Relaxed structures: SnTiN2

In SnTiN2, every Sn atom was replaced by Ge or Pb. Each began in the structure of SnTiN2, and the atoms and the lattice relaxed within its symmetry.

SnTiN2 (R-3m), unstable to distortion according to a learned potential, relaxed in PBE (Quantum ESPRESSO):
{"group": "R-3m", "cell": {"a": 3.128, "c": 17.695}, "sites": [["N", "6c", 0, 0, 0.2291], ["Sn", "3a", 0, 0, 0], ["Ti", "3b", 0, 0, 0.5]]}

GeTiN2 (R-3m), unstable to distortion according to a learned potential, relaxed in PBE (Quantum ESPRESSO):
{"group": "R-3m", "cell": {"a": 3.055, "c": 16.479}, "sites": [["Ge", "3a", 0, 0, 0], ["N", "6c", 0, 0, 0.2368], ["Ti", "3b", 0, 0, 0.5]]}

GeTiN2 (R-3m), held on the lattice of SnTiN2, relaxed in PBE (Quantum ESPRESSO):
{"group": "R-3m", "cell": {"a": 3.128, "c": 17.695}, "sites": [["Ge", "3a", 0, 0, 0], ["N", "6c", 0, 0, 0.2323], ["Ti", "3b", 0, 0, 0.5]]}
